Relaxed structures: CsO4Br

In CsO4Br, a fraction x of the Br atoms was replaced by I. Every composition used one cell of 12 atoms with 2 of these sites, and the atoms and the lattice relaxed.

CsO4Br (I41/amd), relaxed in HSE06 (VASP):
{"group": "I4_1/amd", "origin": 2, "cell": {"a": 5.823, "c": 14.923}, "sites": [["Br", "4b", 0, 0.25, 0.375], ["Cs", "4a", 0, 0.25, 0.875], ["O", "16h", 0, 0.0217, 0.3136]]}

CsO4Br (I41/amd), relaxed in PBEsol (VASP):
{"group": "I4_1/amd", "origin": 2, "cell": {"a": 5.71, "c": 14.737}, "sites": [["Br", "4b", 0, 0.25, 0.375], ["Cs", "4a", 0, 0.25, 0.875], ["O", "16h", 0, 0.013, 0.312]]}

CsO4Br (I41/amd), relaxed in r2SCAN (VASP):
{"group": "I4_1/amd", "origin": 2, "cell": {"a": 5.735, "c": 14.718}, "sites": [["Br", "4b", 0, 0.25, 0.375], ["Cs", "4a", 0, 0.25, 0.875], ["O", "16h", 0, 0.0157, 0.3121]]}

Cs2O8IBr (I-4m2), relaxed in PBEsol (VASP):
{"group": "I-4m2", "cell": {"a": 5.851, "c": 14.708}, "sites": [["Br", "2d", 0, 0.5, 0.75], ["Cs", "2b", 0, 0, 0.5], ["Cs", "2c", 0, 0.5, 0.25], ["I", "2a", 0, 0, 0], ["O", "8i", 0, 0.2536, 0.0678], ["O", "8i", 0, 0.2692, 0.6865]]}

Cs2O8IBr (I-4m2), relaxed in r2SCAN (VASP):
{"group": "I-4m2", "cell": {"a": 5.868, "c": 14.736}, "sites": [["Br", "2d", 0, 0.5, 0.75], ["Cs", "2b", 0, 0, 0.5], ["Cs", "2c", 0, 0.5, 0.25], ["I", "2a", 0, 0, 0], ["O", "8i", 0, 0.2505, 0.0675], ["O", "8i", 0, 0.2715, 0.6868]]}

CsO4I (I41/amd), relaxed in PBEsol (VASP):
{"group": "I4_1/amd", "origin": 2, "cell": {"a": 5.975, "c": 14.691}, "sites": [["Cs", "4a", 0, 0.25, 0.875], ["I", "4b", 0, 0.25, 0.375], ["O", "16h", 0, 0.0027, 0.3063]]}

CsO4I (I41/amd), relaxed in r2SCAN (VASP):
{"group": "I4_1/amd", "origin": 2, "cell": {"a": 5.981, "c": 14.765}, "sites": [["Cs", "4a", 0, 0.25, 0.875], ["I", "4b", 0, 0.25, 0.375], ["O", "16h", 0, 0.0052, 0.3069]]}
